Relaxed structures: Pb2ZrTiO6

In Pb2ZrTiO6, every Ti atom was replaced by Sn or Hf. Each began in the structure of Pb2ZrTiO6, and the atoms and the lattice relaxed within its symmetry.

Pb2ZrSnO6 (P4/mmm), unstable to distortion according to a learned potential, relaxed in PBE (VASP):
{"group": "P4/mmm", "cell": {"a": 5.859, "c": 4.181}, "sites": [["O", "1a", 0, 0, 0], ["O", "1c", 0.5, 0.5, 0], ["O", "4k", 0.2485, 0.2485, 0.5], ["Pb", "2f", 0, 0.5, 0], ["Sn", "1b", 0, 0, 0.5], ["Zr", "1d", 0.5, 0.5, 0.5]]}

Pb2ZrHfO6 (P4/mmm), held on the lattice of Pb2ZrTiO6, relaxed in PBE (VASP):
{"group": "P4/mmm", "cell": {"a": 5.749, "c": 4.108}, "sites": [["Hf", "1b", 0, 0, 0.5], ["O", "1a", 0, 0, 0], ["O", "1c", 0.5, 0.5, 0], ["O", "4k", 0.2489, 0.2489, 0.5], ["Pb", "2f", 0, 0.5, 0], ["Zr", "1d", 0.5, 0.5, 0.5]]}
